Relaxed structures: Ca2HfThBr12

One point defect at a time was put into Ca2HfThBr12: Br vacancy (site 1 of 8); Br vacancy (site 3 of 8); Br vacancy (site 8 of 8). The perfect cell has 32 atoms. Its lattice was held, and the atoms relaxed.

Ca2HfThBr12 (Pmm2), relaxed in rVV10:
{"group": "Pmm2", "cell": {"a": 4.007, "b": 9.101, "c": 12.604}, "sites": [["Br", "1a", 0, 0, 0.577], ["Br", "1b", 0, 0.5, 0.4247], ["Br", "1c", 0.5, 0, 0.0739], ["Br", "1d", 0.5, 0.5, 0.9074], ["Br", "2g", 0, 0.202, 0.8515], ["Br", "2g", 0, 0.3085, 0.144], ["Br", "2h", 0.5, 0.1831, 0.3613], ["Br", "2h", 0.5, 0.329, 0.6504], ["Ca", "1c", 0.5, 0, 0.739], ["Ca", "1d", 0.5, 0.5, 0.2629], ["Hf", "1b", 0, 0.5, 0.7562], ["Th", "1a", 0, 0, 0.2447]]}

A neutral Br vacancy (site 1 of 8) in Ca2HfThBr12 (Pmm2), 32-atom cell, spin-polarized, relaxed in rVV10:
{"group": "Amm2", "cell": {"a": 9.101, "b": 8.014, "c": 25.207}, "sites": [["Br", "2a", 0, 0, 0.708], ["Br", "2b", 0.5, 0, 0.286], ["Br", "2b", 0.5, 0, 0.7861], ["Br", "4c", 0.1865, 0, 0.0757], ["Br", "4c", 0.1948, 0, 0.569], ["Br", "4c", 0.3001, 0, 0.925], ["Br", "4c", 0.3014, 0, 0.4255], ["Br", "4d", 0, 0.2489, 0.955], ["Br", "4e", 0.5, 0.247, 0.0408], ["Br", "8f", 0.1709, 0.2478, 0.3242], ["Br", "8f", 0.3089, 0.2484, 0.1835], ["Ca", "4d", 0, 0.2341, 0.623], ["Ca", "4e", 0.5, 0.2498, 0.3681], ["Hf", "2a", 0, 0, 0.3806], ["Hf", "2a", 0, 0, 0.8794], ["Th", "2b", 0.5, 0, 0.1269], ["Th", "2b", 0.5, 0, 0.6261]]}

A neutral Br vacancy (site 3 of 8) in Ca2HfThBr12 (Pmm2), 32-atom cell, spin-polarized, relaxed in rVV10:
{"group": "Amm2", "cell": {"a": 9.101, "b": 8.014, "c": 25.207}, "sites": [["Br", "2a", 0, 0, 0.1977], ["Br", "2b", 0.5, 0, 0.2861], ["Br", "2b", 0.5, 0, 0.7867], ["Br", "4c", 0.1719, 0, 0.5726], ["Br", "4c", 0.1774, 0, 0.072], ["Br", "4c", 0.318, 0, 0.9312], ["Br", "4c", 0.3181, 0, 0.4315], ["Br", "4d", 0, 0.2494, 0.9629], ["Br", "4e", 0.5, 0.2468, 0.0436], ["Br", "8f", 0.1916, 0.2496, 0.3228], ["Br", "8f", 0.279, 0.2343, 0.6777], ["Ca", "2a", 0, 0, 0.3821], ["Ca", "2a", 0, 0, 0.8816], ["Ca", "2b", 0.5, 0, 0.1254], ["Ca", "2b", 0.5, 0, 0.6226], ["Hf", "4d", 0, 0.2449, 0.1201], ["Th", "4e", 0.5, 0.2499, 0.3722]]}

A neutral Br vacancy (site 8 of 8) in Ca2HfThBr12 (Pmm2), 32-atom cell, spin-polarized, relaxed in rVV10:
31
Lattice="0 -8.0139 0 9.1015 0 0 0 4.0069 12.6037" pbc="T T T"
Br 2.274 -2.003 0.589
Br 2.393 -6.01 0.828
Br 5.208 -3.98 1.792
Br 5.208 -0.027 1.792
Br 8.672 -4.152 1.98
Br 8.672 0.145 1.98
Th 2.413 -3.83 2.849
Th 2.413 -0.177 2.849
Ca 6.748 -6.01 3.352
Ca 6.944 -2.003 3.45
Br 3.351 -6.01 4.62
Br 0.725 -2.003 4.553
Br 4.06 -2.003 4.596
Br 6.916 -4.098 5.375
Br 6.916 0.091 5.375
Br 2.195 -4.011 7.32
Br 2.195 0.004 7.32
Br 5.235 -2.003 8.184
Br 8.346 -2.003 8.211
Br 5.231 2.003 8.197
Br 8.349 2.003 8.232
Ca 2.227 -2.003 9.339
Ca 2.226 2.003 9.349
Hf 6.787 -4.004 9.546
Hf 6.787 -0.003 9.546
Br 4.099 -3.999 10.719
Br 4.099 -0.008 10.719
Br 0.381 -3.995 10.762
Br 0.381 -0.012 10.762
Br 6.783 -2.003 11.456
Br 6.785 2.003 11.461
